Relaxed structures: Ba6S5Te

One point defect at a time was put into Ba6S5Te: S vacancy (site 3 of 3); Ba vacancy (site 2 of 2); H interstitial. The perfect cell has 36 atoms. Its lattice was held, and the atoms relaxed.

Ba6S5Te (C2/m), relaxed in r2SCAN+D3(BJ):
{"group": "C2/m", "cell": {"a": 7.969, "b": 13.795, "c": 7.958, "beta": 109.55}, "sites": [["Ba", "4i", 0.2386, 0.5, 0.26], ["Ba", "8j", 0.2397, 0.3254, 0.7443], ["S", "2d", 0, 0.5, 0.5], ["S", "4g", 0, 0.333, 0], ["S", "4h", 0, 0.1642, 0.5], ["Te", "2a", 0, 0, 0]]}

A neutral S vacancy (site 3 of 3) in Ba6S5Te (C2/m), 36-atom cell, spin-polarized, relaxed in r2SCAN:
35
Lattice="1.3303 -6.9336 7.5381 1.3303 6.9336 7.5381 -10.685 0 7.5398" pbc="T T T"
S -1.313 -2.285 3.755
S -1.328 2.281 3.76
Ba -7.809 -0.094 5.646
Ba 0.103 0.009 5.567
Ba -0.073 4.513 5.613
Ba -0.198 -4.497 5.675
S -2.675 -4.612 7.539
Te -2.675 -0.016 7.539
Ba -5.152 -4.497 9.403
Ba -1.276 -2.407 9.495
Ba -5.452 0.009 9.511
Ba -1.29 2.42 9.459
Ba -5.277 4.513 9.464
Ba -1.436 6.922 9.497
S -4.014 -6.915 11.292
S -4.037 -2.285 11.323
S -8.017 -0.034 11.309
S -0.005 0.019 11.324
S -4.021 2.281 11.317
Ba -2.584 -0.011 13.119
Ba -6.759 2.415 13.146
Ba -2.743 4.526 13.12
Ba -2.73 -4.513 13.156
Ba -6.71 -2.37 13.194
Te -9.331 -6.904 15.03
S -5.361 -4.62 15.051
S -9.354 -2.329 15.06
S -1.345 -2.305 15.077
Te -5.373 0.029 15.125
S -9.343 2.314 15.104
S -5.35 4.604 15.095
Ba -7.945 -4.519 17.009
Ba -8.225 -0.094 16.971
Ba -7.995 4.564 16.961
S -6.687 -2.254 18.847

A neutral S vacancy (site 3 of 3) in Ba6S5Te (C2/m), 36-atom cell, spin-polarized, relaxed in PBEsol:
35
Lattice="1.3095 -6.8292 7.4248 1.3095 6.8292 7.4248 -10.5258 0 7.4277" pbc="T T T"
S -1.289 -2.244 3.697
S -1.309 2.239 3.705
Ba 0.1 0.009 5.484
Ba -0.074 4.443 5.527
Ba -0.199 -4.426 5.592
Ba -7.69 -0.096 5.566
S -2.636 -4.542 7.426
Te -2.636 -0.017 7.426
Ba -5.072 -4.426 9.26
Ba -1.27 2.385 9.319
Ba -5.198 4.443 9.325
Ba -1.259 -2.372 9.357
Ba -5.372 0.009 9.367
Ba -1.416 6.817 9.354
S -3.958 -6.809 11.118
S -7.898 -0.039 11.14
S -3.962 2.239 11.147
S -3.982 -2.244 11.154
S -0.004 0.02 11.158
Ba -2.546 -0.013 12.922
Ba -6.66 2.379 12.943
Ba -2.702 4.457 12.92
Ba -2.691 -4.444 12.957
Ba -6.612 -2.333 12.998
Te -9.193 -6.798 14.806
S -5.287 -4.549 14.825
S -9.216 -2.298 14.836
S -1.326 -2.272 14.851
Te -5.294 0.031 14.898
S -9.201 2.28 14.879
S -5.271 4.531 14.868
Ba -8.107 -0.096 16.713
Ba -7.875 4.496 16.706
Ba -7.828 -4.45 16.761
S -6.589 -2.207 18.564

A neutral S vacancy (site 3 of 3) in Ba6S5Te (C2/m), 36-atom cell, spin-polarized, relaxed in r2SCAN+D3(BJ):
35
Lattice="1.3228 -6.8976 7.4994 1.3228 6.8976 7.4994 -10.6302 0 7.5019" pbc="T T T"
S -1.305 -2.27 3.737
S -1.321 2.265 3.742
Ba 0.103 0.01 5.542
Ba -0.19 -4.475 5.642
Ba -7.773 -0.087 5.613
Ba -0.073 4.489 5.584
S -2.661 -4.588 7.5
Te -2.661 -0.016 7.5
Ba -5.133 -4.475 9.358
Ba -1.271 -2.395 9.448
Ba -1.285 2.408 9.414
Ba -5.25 4.489 9.416
Ba -1.429 6.887 9.447
Ba -5.426 0.01 9.459
S -3.995 -6.878 11.233
S -4.018 -2.27 11.264
S -7.977 -0.035 11.251
S -0.005 0.019 11.267
S -4.002 2.265 11.259
Ba -2.715 -4.489 13.086
Ba -6.681 -2.365 13.12
Ba -2.571 -0.011 13.053
Ba -6.725 2.403 13.076
Ba -2.729 4.502 13.052
Te -9.282 -6.871 14.957
S -5.335 -4.595 14.974
S -9.306 -2.317 14.985
S -1.339 -2.293 15
Te -5.348 0.026 15.045
S -9.296 2.302 15.028
S -5.324 4.58 15.017
Ba -7.905 -4.494 16.926
Ba -8.18 -0.087 16.889
Ba -7.95 4.533 16.882
S -6.654 -2.235 18.751

A neutral Ba vacancy (site 2 of 2) in Ba6S5Te (C2/m), 36-atom cell, spin-polarized, relaxed in r2SCAN:
35
Lattice="1.3303 -6.9336 7.5381 1.3303 6.9336 7.5381 -10.685 0 7.5398" pbc="T T T"
Ba -2.781 0.017 1.982
S -1.328 -2.262 3.793
S -1.345 2.282 3.798
Ba 0.025 -4.484 5.582
Ba 0.18 0.022 5.557
Ba -0.059 4.519 5.612
S 1.328 2.352 7.547
S 1.125 -2.259 7.599
Te -10.675 0.004 7.561
Te -2.674 0.02 7.553
S -2.67 4.626 7.56
S -6.5 2.137 7.7
Ba -5.32 -4.515 9.523
Ba -1.283 -2.463 9.482
Ba -1.244 2.45 9.487
Ba -5.265 4.463 9.486
Ba -9.216 -2.391 9.55
Ba -5.474 -0.077 9.654
S -3.843 -2.31 11.201
S -8.126 0.258 11.176
S -0.013 0.016 11.322
S -3.988 2.27 11.349
Ba -6.566 -6.837 13.118
Ba -2.522 -0.011 13.111
Ba -6.793 2.469 13.134
Ba -2.807 -4.467 13.181
Ba -2.749 4.498 13.176
Te -5.494 -0.235 14.883
S -1.388 2.277 15.073
S -5.336 4.576 15.101
Ba -7.899 -4.389 16.872
Ba -8.206 -0.017 17.012
S -6.729 2.126 18.687
S -6.674 -2.237 18.843
S -2.697 -0.007 18.83

A neutral Ba vacancy (site 2 of 2) in Ba6S5Te (C2/m), 36-atom cell, spin-polarized, relaxed in PBEsol:
35
Lattice="1.3095 -6.8292 7.4248 1.3095 6.8292 7.4248 -10.5258 0 7.4277" pbc="T T T"
Te 0.002 0 0.024
S -1.312 -2.218 3.736
S -1.336 2.239 3.745
Ba 0.025 -4.407 5.5
Ba 0.174 0.023 5.479
Ba -0.056 4.442 5.522
Te -2.642 0.025 7.442
S 1.31 2.322 7.438
S -2.627 4.554 7.444
S 1.106 -2.217 7.486
S -6.402 2.083 7.6
Ba -1.262 -2.433 9.323
Ba -1.227 2.416 9.344
Ba -5.193 4.401 9.337
Ba -1.438 -6.813 9.379
Ba -5.261 -4.48 9.357
Ba -9.077 -2.348 9.417
Ba -5.4 -0.082 9.51
S -3.769 -2.277 11.018
S -8.031 0.268 10.987
S -0.007 0.014 11.146
S -3.962 6.817 11.139
S -3.928 2.227 11.178
Ba -6.463 -6.738 12.936
Ba -2.495 -0.016 12.916
Ba -6.685 2.414 12.939
Ba -2.779 -4.401 12.986
Ba -2.714 4.431 12.98
Te -5.375 -0.195 14.687
S -1.356 2.243 14.837
S -5.266 4.515 14.871
Ba -7.771 -4.31 16.603
Ba -8.061 -0.012 16.742
S -6.644 2.094 18.432
S -6.575 -2.193 18.565

A neutral Ba vacancy (site 2 of 2) in Ba6S5Te (C2/m), 36-atom cell, spin-polarized, relaxed in r2SCAN+D3(BJ):
35
Lattice="1.3228 -6.8976 7.4994 1.3228 6.8976 7.4994 -10.6302 0 7.5019" pbc="T T T"
Ba -2.766 0.018 1.973
S -1.322 -2.243 3.778
S -1.338 2.269 3.78
Ba 0.181 0.024 5.536
Ba 0.029 -4.458 5.554
Ba -0.057 4.497 5.584
Te -10.62 0.004 7.529
Te -2.662 0.024 7.516
S 1.326 2.345 7.515
S -2.656 4.604 7.523
S 1.133 -2.245 7.557
S -6.474 2.136 7.659
Ba -1.274 -2.45 9.429
Ba -1.238 2.44 9.442
Ba -5.24 4.444 9.439
Ba -5.301 -4.502 9.467
Ba -9.166 -2.372 9.514
Ba -5.446 -0.075 9.6
S -3.834 -2.299 11.141
S -8.081 0.253 11.126
S -0.013 0.013 11.262
S -3.969 2.255 11.291
Ba -2.513 -0.015 13.043
Ba -6.53 -6.797 13.061
Ba -2.797 -4.442 13.111
Ba -6.755 2.455 13.069
Ba -2.734 4.479 13.106
Te -5.498 -0.293 14.757
S -1.384 2.264 14.994
S -5.309 4.553 15.022
Ba -7.858 -4.359 16.787
Ba -8.157 -0.012 16.926
S -6.689 2.121 18.606
S -2.686 -0.007 18.731
S -6.638 -2.216 18.753

A neutral H interstitial in Ba6S5Te (C2/m), 36-atom cell, spin-polarized, relaxed in r2SCAN:
37
Lattice="1.3303 -6.9336 7.5381 1.3303 6.9336 7.5381 -10.685 0 7.5398" pbc="T T T"
S -1.355 -2.273 3.774
S -1.355 2.273 3.774
Ba -0.092 -4.516 5.598
Ba 0.156 0 5.601
Ba -0.092 4.516 5.598
Te -2.673 0 7.528
S 1.283 -2.368 7.552
S 1.283 2.368 7.552
Ba -5.291 -4.474 9.489
Ba -1.292 -2.434 9.457
Ba -5.476 0 9.474
Ba -1.292 2.434 9.457
Ba -5.291 4.474 9.489
S -8.036 0 11.235
S -4.033 -2.267 11.317
S -0.014 0 11.279
S -4.033 2.267 11.317
Ba -2.542 0 13.085
Ba -2.765 -4.515 13.15
Ba -6.803 -2.387 13.157
Ba -6.803 2.387 13.157
Ba -2.765 4.515 13.15
H -7.32 0 14.375
S -5.371 -4.605 15.065
S -1.378 -2.312 15.071
Te -5.287 0 15.101
Te 2.628 0 15.06
S -1.378 2.312 15.071
S -5.371 4.605 15.065
Ba -7.979 -4.526 16.995
Ba -8.165 0 16.986
Ba -0.149 0 17.041
Ba -7.979 4.526 16.995
S -6.702 -2.29 18.834
S -2.713 0 18.837
S -6.702 2.29 18.834
Ba -5.266 0 20.643

A neutral H interstitial in Ba6S5Te (C2/m), 36-atom cell, spin-polarized, relaxed in PBEsol:
37
Lattice="1.3095 -6.8292 7.4248 1.3095 6.8292 7.4248 -10.5258 0 7.4277" pbc="T T T"
S -1.334 -2.229 3.717
S -1.334 2.229 3.717
Ba -0.093 -4.445 5.513
Ba 0.157 0 5.519
Ba -0.093 4.445 5.513
S 1.272 -2.327 7.438
Te -2.631 0 7.414
S 1.272 2.327 7.438
Ba -5.218 -4.407 9.346
Ba -1.274 -2.399 9.318
Ba -5.393 0 9.331
Ba -1.274 2.399 9.318
Ba -5.218 4.407 9.346
S -3.973 -2.227 11.145
S -7.91 0 11.078
S -0.018 0 11.113
S -3.973 2.227 11.145
Ba -2.727 -4.449 12.949
Ba -2.51 0 12.888
Ba -2.727 4.449 12.949
Ba -6.703 -2.359 12.953
Ba -6.703 2.359 12.953
H -7.173 0 14.168
S -5.292 -4.535 14.84
S -1.364 -2.28 14.842
Te 2.585 0 14.836
S -1.364 2.28 14.842
S -5.292 4.535 14.84
Te -5.223 0 14.869
Ba -7.86 -4.457 16.745
Ba -8.049 0 16.737
Ba -7.86 4.457 16.745
Ba -0.155 0 16.782
S -6.606 -2.245 18.552
S -2.681 0 18.552
S -6.606 2.245 18.552
Ba -5.19 0 20.337

A neutral H interstitial in Ba6S5Te (C2/m), 36-atom cell, spin-polarized, relaxed in r2SCAN+D3(BJ):
37
Lattice="1.3228 -6.8976 7.4994 1.3228 6.8976 7.4994 -10.6302 0 7.5019" pbc="T T T"
S -1.347 -2.255 3.756
S -1.347 2.255 3.756
Ba -0.092 -4.492 5.567
Ba 0.158 0 5.575
Ba -0.092 4.492 5.567
S 1.276 -2.357 7.514
Te -2.658 0 7.49
S 1.276 2.357 7.514
Ba -5.265 -4.452 9.441
Ba -1.287 -2.422 9.412
Ba -5.447 0 9.424
Ba -1.287 2.422 9.412
Ba -5.265 4.452 9.441
S -7.993 0 11.178
S -0.015 0 11.221
S -4.013 -2.251 11.259
S -4.013 2.251 11.259
Ba -2.53 0 13.02
Ba -2.751 -4.493 13.081
Ba -6.767 -2.376 13.087
Ba -6.767 2.376 13.087
Ba -2.751 4.493 13.081
H -7.289 0 14.298
S -5.344 -4.581 14.987
S -1.373 -2.301 14.994
Te -5.262 0 15.023
Te 2.613 0 14.983
S -1.373 2.301 14.994
S -5.344 4.581 14.987
Ba -7.939 -4.503 16.911
Ba -8.124 0 16.9
Ba -7.939 4.503 16.911
Ba -0.15 0 16.952
S -6.669 -2.273 18.738
S -2.701 0 18.74
S -6.669 2.273 18.738
Ba -5.24 0 20.54
